Crystal record: RhCo2 (P-3m1)

The starting structure is that of Co (P6_3/mmc), with 1/3 of the Co replaced by Rh in one ordered arrangement.

Method
PBEsol: plane-wave DFT, gave the structure
SevenNet-0: machine-learned potential, relaxed for itself
r2SCAN: meta-GGA DFT, at the PBEsol geometry

Computing times, on virtual CPUs of a shared Intel Xeon (Granite Rapids) server
Method | k-points | One run
PBEsol | 17×17×3 | 33 s on 8 CPUs
r2SCAN | 17×17×3 | 2.4 min on 2 CPUs
SevenNet-0 | n/a | under 1 s on 1 CPU
One run is the wall time to compute the 6-atom cell from scratch, at fixed geometry with those k-points, plus any analysis of its bands, orbitals and charges, which differs between methods.

The density of states is a broadened average over interpolated bands, and can be 20% or more from the value at the Fermi level itself. The spins were started parallel, and another order may lie lower.

Structure
The crystal is trigonal (P-3m1). Its primitive cell in extended XYZ format, in Å:
6
Lattice="2.5693 0 0 -1.2847 2.2251 0 0 0 12.2193" pbc="T T T"
Co 0 1.483 8.999
Co 1.285 0.742 3.221
Co 0 1.483 5.128
Co 1.285 0.742 7.091
Rh 1.285 0.742 11.084
Rh 0 1.483 1.136

Stability
At 0 K, SevenNet-0 finds no imaginary vibration at the zone centre. In PBEsol it is unstable against its elements.

Properties
Formation energy (eV/atom): PBEsol gives 0.072, SevenNet-0 gives 0.052
Spin moment per atom (μB): PBEsol gives 1.14, r2SCAN gives 1.36
Volume per atom (Å³): PBEsol gives 11.64, SevenNet-0 gives 12.10
Bulk modulus (GPa): SevenNet-0 gives 254
Density of states at E_F (states/eV per atom): PBEsol gives 1.05, r2SCAN gives 0.97

It has no band gap in PBEsol, and the states at the Fermi level are mainly Co d and Rh d.